Relaxed structures: Na4GaI5

Films of Na4GaI5 were cut with (010), (100) or (110) faces. Each has the bulk's composition, and bare surfaces. Indices refer to the conventional cell of the ordered crystal (C2/m). On the cubic axes of the simpler crystal in which Na and Ga aren't told apart, (010) is of the type {110}, (100) is of the type {211} and (110) is of the type {321}. The in-plane lattice was held at the bulk's, and all atoms relaxed.

The (010) surface of Na4GaI5 (C2/m), 9.1 Å film, relaxed in HSE06:
40
Lattice="13.8605 -0.0009 0 -3.0814 10.8967 0 0 0 19.8064" pbc="T T F"
I 6.93 0 6.319
I 0.747 2.185 6.381
I 8.633 4.329 6.396
I 2.146 6.567 6.396
I 10.032 8.711 6.381
Ga 5.39 5.448 6.516
Na 3.902 1.057 6.703
Na 6.877 9.839 6.703
Na 11.578 3.277 6.852
Na -0.799 7.619 6.852
Na 7.705 2.185 8.446
Na 3.074 8.711 8.446
Ga 0 0 8.481
Na 1.533 4.387 8.517
Na 9.246 6.509 8.517
I 4.628 3.327 8.63
I 6.151 7.569 8.63
I 10.724 1.056 8.814
I 0.055 9.84 8.814
I -1.541 5.448 8.924
I 6.93 0 10.883
I 8.526 4.391 10.993
I 2.253 6.505 10.993
I 0.762 2.121 11.177
I 10.017 8.775 11.177
Na 3.857 1.061 11.29
Ga 5.39 5.448 11.325
Na 6.922 9.835 11.29
Na 11.545 3.262 11.36
Na -0.766 7.633 11.36
Na 7.672 2.17 12.955
Na 3.107 8.726 12.955
Na 1.488 4.391 13.104
Na 9.291 6.504 13.104
Ga 0 0 13.29
I 10.617 1.118 13.411
I 4.642 3.263 13.425
I 6.137 7.633 13.425
I 0.163 9.778 13.411
I -1.541 5.448 13.487

The (010) surface of Na4GaI5 (C2/m), 9.1 Å film, relaxed in PBEsol:
40
Lattice="13.6225 -0.0002 0 -3.028 10.704 0 0 0 19.8064" pbc="T T F"
I 6.811 0 6.384
I 0.739 2.125 6.428
I 9.855 8.578 6.428
I 8.431 4.292 6.454
I 2.164 6.412 6.454
Ga 5.297 5.352 6.643
Na 3.824 1.066 6.726
Na 6.77 9.637 6.726
Na 11.365 3.222 6.852
Na -0.77 7.482 6.852
Ga 0 0 8.528
Na 7.578 2.155 8.511
Na 3.016 8.548 8.511
Na 1.499 4.275 8.581
Na 9.096 6.429 8.581
I 4.554 3.272 8.726
I 6.041 7.432 8.726
I 10.567 1.035 8.841
I 0.028 9.669 8.841
I -1.514 5.352 8.938
I 6.811 0 10.868
I 8.353 4.317 10.965
I 2.242 6.387 10.965
I 0.743 2.08 11.08
I 9.851 8.623 11.08
Na 3.798 1.077 11.225
Na 6.796 9.626 11.225
Na 11.342 3.196 11.296
Ga 5.297 5.352 11.278
Na -0.747 7.508 11.296
Na 7.555 2.13 12.955
Na 3.039 8.574 12.955
Na 1.473 4.285 13.08
Na 9.122 6.418 13.08
Ga 0 0 13.164
I 10.489 1.06 13.353
I 4.558 3.227 13.378
I -1.514 5.352 13.422
I 6.037 7.477 13.378
I 0.106 9.644 13.353

The (010) surface of Na4GaI5 (C2/m), 9.1 Å film, relaxed in r2SCAN:
40
Lattice="13.7934 0.0003 0 -3.0655 10.8462 0 0 0 19.8064" pbc="T T F"
I 6.897 0 6.345
I 0.751 2.169 6.393
I 8.591 4.323 6.428
I 2.137 6.523 6.428
I 9.977 8.678 6.393
Ga 5.364 5.423 6.556
Na 3.885 1.057 6.688
Na 6.843 9.79 6.688
Na 11.525 3.264 6.845
Na -0.797 7.582 6.845
Ga 0 0 8.466
Na 7.668 2.183 8.486
Na 3.06 8.663 8.486
I 4.605 3.31 8.648
Na 1.524 4.353 8.565
Na 9.204 6.494 8.565
I 6.122 7.536 8.648
I 10.678 1.053 8.818
I 0.05 9.794 8.818
I -1.533 5.423 8.932
I 6.897 0 10.875
I 8.479 4.371 10.989
I 2.249 6.476 10.989
Na 3.84 1.07 11.241
I 0.759 2.113 11.158
I 9.969 8.734 11.158
Na 6.888 9.776 11.241
Na 11.489 3.24 11.321
Ga 5.364 5.423 11.341
Na -0.761 7.606 11.321
Na 7.632 2.159 12.961
Na 3.096 8.687 12.961
Na 1.479 4.367 13.118
Na 9.249 6.48 13.118
Ga 0 0 13.25
I 10.566 1.1 13.379
I 4.613 3.255 13.414
I 6.115 7.592 13.414
I 0.161 9.746 13.379
I -1.533 5.423 13.461

The (100) surface of Na4GaI5 (C2/m), 13.1 Å film, relaxed in HSE06:
20
Lattice="11.3241 0 0 0 4.6126 0 0 0 24.8246" pbc="T T F"
I 5.953 2.306 6.422
Na 0.206 2.306 6.896
I 1.896 0 7.52
Na 7.35 0 7.857
Ga 4.085 2.306 8.772
I 9.442 2.306 9.022
Na 0.089 0 10.438
I 5.75 0 10.507
I 1.835 2.306 11.793
Na 7.616 2.306 11.839
Na 3.708 0 12.985
I 9.489 0 13.032
I 5.574 2.306 14.318
Na 11.235 2.306 14.386
I 1.882 0 15.803
Ga 7.239 0 16.052
Na 3.974 2.306 16.968
I 9.428 2.306 17.304
Na 11.119 0 17.929
I 5.371 0 18.403

The (100) surface of Na4GaI5 (C2/m), 13.1 Å film, relaxed in PBEsol:
20
Lattice="11.124 0 0 0 4.538 0 0 0 24.8246" pbc="T T F"
I 5.689 2.269 6.522
Na 0.261 2.269 6.972
I 1.944 0 7.708
Na 7.156 0 7.881
Ga 3.966 2.269 8.953
I 9.242 2.269 9.028
Na 0.069 0 10.444
I 5.625 0 10.546
I 1.807 2.269 11.8
Na 7.487 2.269 11.817
Na 3.637 0 13.008
I 9.317 0 13.025
I 5.499 2.269 14.278
Na 11.055 2.269 14.38
I 1.882 0 15.796
Ga 7.158 0 15.872
Na 3.968 2.269 16.944
I 9.18 2.269 17.116
Na 10.863 0 17.853
I 5.436 0 18.303

The (100) surface of Na4GaI5 (C2/m), 13.1 Å film, relaxed in r2SCAN:
20
Lattice="11.2711 0 0 0 4.5893 0 0 0 24.8246" pbc="T T F"
I 5.88 2.295 6.449
Na 0.204 2.295 6.894
I 1.898 0 7.553
Na 7.316 0 7.882
Ga 4.064 2.295 8.806
I 9.393 2.295 9.032
Na 0.1 0 10.432
I 5.72 0 10.518
I 1.825 2.295 11.806
Na 7.583 2.295 11.837
Na 3.688 0 12.988
I 9.446 0 13.019
I 5.552 2.295 14.307
Na 11.171 2.295 14.392
I 1.879 0 15.792
Ga 7.207 0 16.018
Na 3.955 2.295 16.942
I 9.373 2.295 17.272
Na 11.068 0 17.931
I 5.391 0 18.376

The (110) surface of Na4GaI5 (C2/m), 8.6 Å film, relaxed in HSE06:
20
Lattice="8.0029 0.0024 0 -2.6632 9.9837 0 0 0 20.7305" pbc="T T F"
I 1.475 1.098 6.394
Na 4.101 6.201 7.052
I 5.408 3.573 7.226
Ga 6.881 0.793 7.857
Na -0.034 8.732 7.873
I 1.33 5.982 8.118
Na 2.728 2.777 8.731
I 5.383 7.809 9.262
Na -1.251 4.894 9.8
I 3.968 0.085 10.307
I 0.039 2.053 10.424
Na 2.595 7.229 10.931
I 3.964 4.316 11.468
Na -1.385 9.345 11.999
I 0.013 6.141 12.612
Ga 5.129 1.348 12.874
Na 1.377 3.39 12.857
I 3.939 8.552 13.504
Na 5.245 5.924 13.678
I 2.531 1.041 14.337

The (110) surface of Na4GaI5 (C2/m), 8.6 Å film, relaxed in PBEsol:
20
Lattice="7.8646 0 0 -2.6201 9.8101 0 0 0 20.7305" pbc="T T F"
I 1.344 1.105 6.447
Na 4.072 6.093 7.071
I 5.339 3.45 7.278
Na -0.005 8.612 7.859
Ga 6.685 0.718 7.966
I 1.308 5.851 8.151
Na 2.632 2.757 8.741
I 5.308 7.685 9.299
Na -1.234 4.797 9.833
I 3.938 0.136 10.282
I -0.001 1.964 10.449
Na 2.551 7.113 10.898
I 3.873 4.225 11.432
Na -1.315 9.153 11.99
I 0.008 6.059 12.579
Ga 5.116 1.382 12.764
Na 1.322 3.298 12.871
I 3.842 8.46 13.452
Na 5.11 5.817 13.659
I 2.592 0.995 14.283

The (110) surface of Na4GaI5 (C2/m), 8.6 Å film, relaxed in r2SCAN:
20
Lattice="7.9655 0.0034 0 -2.6495 9.9353 0 0 0 20.7305" pbc="T T F"
I 1.458 1.13 6.419
Na 4.102 6.202 7.035
I 5.405 3.56 7.226
Ga 6.836 0.795 7.843
Na -0.004 8.711 7.891
I 1.335 5.938 8.13
Na 2.719 2.799 8.758
I 5.381 7.768 9.279
Na -1.249 4.869 9.811
I 3.972 0.109 10.328
I 0.016 2.019 10.403
Na 2.588 7.195 10.919
I 3.924 4.299 11.452
Na -1.38 9.265 11.973
I 0.004 6.126 12.601
Na 1.342 3.352 12.84
Ga 5.118 1.337 12.888
I 3.899 8.508 13.504
Na 5.202 5.865 13.696
I 2.53 0.999 14.312
